Relaxed structures: WMoTe4

In WMoTe4, one Mo atom in 4 was replaced by Al, Fe or In. All runs used one cell of 24 atoms, in which the atoms and the lattice relaxed.

In substituting for Mo in WMoTe4 (P-6m2), 1 in 4, spin-polarized, relaxed in rev-vdW-DF2 (VASP):
24
Lattice="7.0984 0.0001 0.0015 -3.5492 6.1504 0.001 0.0034 0.0046 14.5424" pbc="T T T"
Mo 1.66 3.144 0
Mo -1.738 3.461 -0.001
Te 3.533 2.058 1.666
Te 1.69 5.242 1.805
Te -0.096 2.19 1.869
Te -1.467 4.948 2.329
Te 1.757 3.086 5.423
Te 3.548 0.019 5.464
Te 7.09 0.005 5.455
Te 5.306 3.066 5.467
W 0.005 2.06 7.269
W 3.509 2.072 7.27
W -1.781 5.128 7.27
W 1.768 5.113 7.271
Te 3.547 0.018 9.073
Te 7.088 0.003 9.085
Te 1.755 3.083 9.117
Te 5.306 3.065 9.077
Te -1.469 4.942 12.213
Te -0.139 2.063 12.744
Te 1.604 5.139 12.667
Te 3.533 2.057 12.877
Mo -0.318 5.921 14.542
In -3.263 5.975 14.538
